Relaxed structures: In3AlP2As2

One point defect at a time was put into In3AlP2As2: Al-on-As antisite (next to 1 Al and 3 In); In-on-As antisite (next to 1 Al and 3 In). The perfect cell has 32 atoms. Its lattice was held, and the atoms relaxed.

A neutral Al-on-As antisite (next to 1 Al and 3 In) in In3AlP2As2 (R3m), 32-atom cell, spin-polarized, relaxed in PBE (VASP):
{"group": "R3m", "cell": {"a": 8.424, "c": 41.299}, "sites": [["Al", "3a", 0, 0, 0.694], ["Al", "3a", 0, 0, 0.7543], ["Al", "9b", 0.1668, 0.3337, 0.0837], ["As", "3a", 0, 0, 0.4351], ["As", "9b", 0.1682, 0.3364, 0.0234], ["As", "9b", 0.1684, 0.3368, 0.7692], ["In", "3a", 0, 0, 0.0003], ["In", "3a", 0, 0, 0.2491], ["In", "3a", 0, 0, 0.5], ["In", "9b", 0.1674, 0.3348, 0.5828], ["In", "9b", 0.1678, 0.3356, 0.8336], ["In", "9b", 0.1696, 0.3391, 0.3311], ["P", "3a", 0, 0, 0.1877], ["P", "3a", 0, 0, 0.9378], ["P", "9b", 0.0015, 0.5008, 0.9362], ["P", "9b", 0.167, 0.3339, 0.5206]]}

A neutral In-on-As antisite (next to 1 Al and 3 In) in In3AlP2As2 (R3m), 32-atom cell, spin-polarized, relaxed in PBE (VASP):
{"group": "R3m", "cell": {"a": 8.424, "c": 41.299}, "sites": [["Al", "3a", 0, 0, 0.7566], ["Al", "9b", 0.1672, 0.3344, 0.084], ["As", "3a", 0, 0, 0.4353], ["As", "9b", 0.1678, 0.3356, 0.0235], ["As", "9b", 0.1691, 0.3382, 0.7696], ["In", "3a", 0, 0, 0.0002], ["In", "3a", 0, 0, 0.2482], ["In", "3a", 0, 0, 0.5003], ["In", "3a", 0, 0, 0.6948], ["In", "9b", 0.0039, 0.5019, 0.9967], ["In", "9b", 0.1676, 0.3353, 0.5828], ["In", "9b", 0.168, 0.3361, 0.8338], ["P", "3a", 0, 0, 0.1873], ["P", "3a", 0, 0, 0.9378], ["P", "9b", 0.0029, 0.5015, 0.9354], ["P", "9b", 0.1671, 0.3342, 0.5206]]}
